Relaxed structures: WAl12

In WAl12, one Al atom in 24 was replaced by Na or Zr. All runs used one cell of 26 atoms, in which the atoms and the lattice relaxed.

WAl12 (Im-3), relaxed in BEEF-vdW (VASP):
{"group": "Im-3", "cell": {"a": 7.57}, "sites": [["Al", "24g", 0, 0.309, 0.1863], ["W", "2a", 0, 0, 0]]}

Na substituting for Al in WAl12 (Im-3), 1 in 24, relaxed in r2SCAN (our DFT code):
26
Lattice="-7.6413 -0.0102 0 0.01 7.5665 0 0 0 -7.5871" pbc="T T T"
Al -7.637 2.284 -6.172
Al -5.203 3.753 -6.121
Al -7.569 5.213 -6.14
Al -2.319 3.927 -6.015
Al -6.21 7.518 -5.266
Al -1.411 7.545 -5.278
Al -3.816 6.126 -5.218
Al -3.929 1.425 -5.138
Al -1.513 2.308 -3.794
Al -6.204 2.374 -3.794
W -3.807 3.773 -3.794
Al -6.103 5.198 -3.794
Al -1.434 5.231 -3.794
Al -3.929 1.425 -2.449
Al -3.816 6.126 -2.369
Al -6.21 7.518 -2.321
Al -1.411 7.545 -2.309
Al -2.319 3.927 -1.572
Al -5.203 3.753 -1.466
Al -7.637 2.284 -1.415
Al -7.569 5.213 -1.447
Al -5.397 1.394 0
Na -2.519 1.487 0
Al -5.266 6.136 0
Al -2.267 6.153 0
W -7.588 7.487 0

Na substituting for Al in WAl12 (Im-3), 1 in 24, relaxed in PBEsol (our DFT code):
26
Lattice="-7.6364 -0.0062 0 0.0061 7.5603 0 0 0 -7.5743" pbc="T T T"
Al 0 2.303 -6.175
Al -5.196 3.755 -6.123
Al -7.571 5.195 -6.149
Al -2.346 3.914 -6.037
Al -1.402 7.543 -5.26
Al -3.815 6.13 -5.196
Al -6.22 7.516 -5.241
Al -3.917 1.423 -5.13
Al -1.505 2.326 -3.787
Al -6.208 2.386 -3.787
W -3.809 3.775 -3.787
Al -6.118 5.186 -3.787
Al -1.424 5.204 -3.787
Al -3.917 1.423 -2.444
Al -3.815 6.13 -2.378
Al -6.22 7.516 -2.333
Al -1.402 7.543 -2.314
Al -5.196 3.755 -1.452
Al -2.346 3.914 -1.538
Al 0 2.303 -1.399
Al -7.571 5.195 -1.425
Al -5.377 1.391 0
Na -2.512 1.469 0
Al -5.249 6.148 0
Al -2.282 6.171 0
W -7.578 7.485 0

Na substituting for Al in WAl12 (Im-3), 1 in 24, relaxed in BEEF-vdW (VASP):
26
Lattice="-7.6677 -0.0163 0 0.016 7.5995 0 0 0 -7.6091" pbc="T T T"
Al -7.66 2.306 -6.198
Al -5.211 3.764 -6.159
Al -7.591 5.209 -6.174
Al -2.34 3.943 -6.065
Al -6.238 7.544 -5.257
Al -1.405 7.579 -5.275
Al -3.938 1.413 -5.154
Al -3.826 6.161 -5.221
Al -1.499 2.33 -3.805
Al -6.238 2.387 -3.805
W -3.818 3.784 -3.805
Al -6.142 5.203 -3.805
Al -1.413 5.231 -3.805
Al -3.938 1.413 -2.455
Al -3.826 6.161 -2.388
Al -6.238 7.544 -2.352
Al -1.405 7.579 -2.334
Al -5.211 3.764 -1.45
Al -2.34 3.943 -1.544
Al -7.66 2.306 -1.411
Al -7.591 5.209 -1.435
Al -5.394 1.388 0
Na -2.521 1.491 0
Al -5.258 6.169 0
Al -2.296 6.204 0
W -7.604 7.515 0

Na substituting for Al in WAl12 (Im-3), 1 in 24, relaxed in HSE06 (our DFT code):
26
Lattice="-7.6528 -0.0065 0 0.0064 7.5791 0 0 0 -7.6024" pbc="T T T"
Al 0.002 2.297 -6.197
Al -7.583 5.211 -6.163
Al -5.207 3.759 -6.137
Al -2.337 3.948 -6.028
Al -6.231 7.526 -5.27
Al -1.411 7.563 -5.289
Al -3.827 6.145 -5.216
Al -3.935 1.429 -5.147
Al -1.512 2.318 -3.801
Al -6.228 2.384 -3.801
W -3.816 3.778 -3.801
Al -6.12 5.199 -3.801
Al -1.424 5.232 -3.801
Al -3.935 1.429 -2.455
Al -3.827 6.145 -2.386
Al -6.231 7.526 -2.333
Al -1.411 7.563 -2.313
Al -2.337 3.948 -1.574
Al -5.207 3.759 -1.465
Al 0.002 2.297 -1.406
Al -7.583 5.211 -1.439
Al -5.391 1.382 0
Na -2.516 1.502 0
Al -5.269 6.151 0
Al -2.288 6.195 0
W -7.592 7.493 0

Zr substituting for Al in WAl12 (Im-3), 1 in 24, relaxed in r2SCAN (our DFT code):
26
Lattice="-7.5401 -0.0706 0 0.0712 7.6439 0 0 0 -7.5746" pbc="T T T"
Al -7.497 2.277 -6.164
Al -5.093 3.748 -6.131
Al -2.275 3.908 -6.091
Al -7.463 5.261 -6.135
Al -3.725 6.122 -5.199
Al -6.058 7.553 -5.227
Al -1.346 7.624 -5.235
Al -3.828 1.388 -5.134
Al -1.455 2.344 -3.787
Al -6.104 2.352 -3.787
W -3.74 3.781 -3.787
Al -6.027 5.205 -3.787
Al -1.422 5.249 -3.787
Al -3.828 1.388 -2.441
Al -3.725 6.122 -2.376
Al -6.058 7.553 -2.348
Al -1.346 7.624 -2.34
Al -2.275 3.908 -1.484
Al -7.497 2.277 -1.411
Al -5.093 3.748 -1.444
Al -7.463 5.261 -1.44
Al -5.258 1.313 0
Zr -2.393 1.476 0
Al -5.136 6.158 0
Al -2.215 6.194 0
W -7.447 7.551 0

Zr substituting for Al in WAl12 (Im-3), 1 in 24, relaxed in PBEsol (our DFT code):
26
Lattice="-7.5346 -0.0696 0 0.0701 7.6363 0 0 0 -7.5705" pbc="T T T"
Al -7.493 2.285 -6.172
Al -5.09 3.744 -6.132
Al -2.291 3.896 -6.103
Al -7.463 5.242 -6.145
Al -3.723 6.125 -5.186
Al -6.06 7.549 -5.215
Al -1.34 7.621 -5.232
Al -3.815 1.389 -5.135
Al -6.107 2.358 -3.785
Al -1.442 2.356 -3.785
W -3.74 3.779 -3.785
Al -6.039 5.19 -3.785
Al -1.414 5.234 -3.785
Al -3.815 1.389 -2.435
Al -3.723 6.125 -2.384
Al -6.06 7.549 -2.355
Al -1.34 7.621 -2.339
Al -2.291 3.896 -1.468
Al -7.493 2.285 -1.399
Al -5.09 3.744 -1.438
Al -7.463 5.242 -1.425
Al -5.233 1.3 0
Zr -2.378 1.466 0
Al -5.123 6.155 0
Al -2.231 6.204 0
W -7.437 7.543 0

Zr substituting for Al in WAl12 (Im-3), 1 in 24, relaxed in BEEF-vdW (VASP):
26
Lattice="-7.5704 -0.0761 0 0.0767 7.6753 0 0 0 -7.603" pbc="T T T"
Al -7.526 2.299 -6.193
Al -5.107 3.756 -6.168
Al -7.49 5.258 -6.169
Al -2.288 3.928 -6.128
Al -3.843 1.378 -5.153
Al -3.735 6.156 -5.21
Al -6.084 7.58 -5.231
Al -1.343 7.657 -5.246
Al -6.142 2.363 -3.801
Al -1.442 2.359 -3.801
W -3.753 3.792 -3.801
Al -6.068 5.212 -3.801
Al -1.408 5.262 -3.801
Al -3.843 1.378 -2.45
Al -3.735 6.156 -2.392
Al -6.084 7.58 -2.372
Al -1.343 7.657 -2.357
Al -2.288 3.928 -1.475
Al -7.526 2.299 -1.41
Al -5.107 3.756 -1.435
Al -7.49 5.258 -1.434
Al -5.265 1.304 0
Zr -2.4 1.485 0
Al -5.135 6.181 0
Al -2.24 6.233 0
W -7.468 7.575 0

Zr substituting for Al in WAl12 (Im-3), 1 in 24, relaxed in r2SCAN+SOC (our DFT code):
26
Lattice="-7.5408 -0.0683 0 0.0688 7.6437 0 0 0 -7.5722" pbc="T T T"
Al -7.5 2.278 -6.162
Al -5.096 3.75 -6.129
Al -2.278 3.907 -6.09
Al -7.464 5.262 -6.132
Al -3.726 6.124 -5.197
Al -6.06 7.555 -5.226
Al -1.348 7.624 -5.233
Al -3.829 1.391 -5.132
Al -1.456 2.345 -3.786
Al -6.106 2.354 -3.786
W -3.741 3.783 -3.786
Al -6.028 5.207 -3.786
Al -1.424 5.249 -3.786
Al -3.829 1.391 -2.44
Al -3.726 6.124 -2.375
Al -6.06 7.555 -2.347
Al -1.348 7.624 -2.339
Al -2.278 3.907 -1.483
Al -7.5 2.278 -1.41
Al -5.096 3.75 -1.443
Al -7.464 5.262 -1.44
Al -5.26 1.318 0
Zr -2.394 1.474 0
Al -5.138 6.16 0
Al -2.215 6.193 0
W -7.45 7.553 0

Zr substituting for Al in WAl12 (Im-3), 1 in 24, relaxed in HSE06 (our DFT code):
26
Lattice="-7.5496 -0.0585 0 0.0587 7.6611 0 0 0 -7.5951" pbc="T T T"
Al -7.51 2.296 -6.189
Al -7.49 5.284 -6.158
Al -5.114 3.775 -6.14
Al -2.302 3.902 -6.122
Al -3.828 1.406 -5.151
Al -3.739 6.145 -5.207
Al -6.075 7.58 -5.235
Al -1.352 7.649 -5.247
Al -6.124 2.371 -3.798
Al -1.457 2.369 -3.798
W -3.755 3.8 -3.798
Al -6.058 5.219 -3.798
Al -1.438 5.26 -3.798
Al -3.828 1.406 -2.444
Al -3.739 6.145 -2.388
Al -6.075 7.58 -2.36
Al -1.352 7.649 -2.349
Al -5.114 3.775 -1.455
Al -2.302 3.902 -1.473
Al -7.51 2.296 -1.406
Al -7.49 5.284 -1.437
Al -5.249 1.322 0
Zr -2.38 1.451 0
Al -5.14 6.191 0
Al -2.224 6.202 0
W -7.46 7.581 0
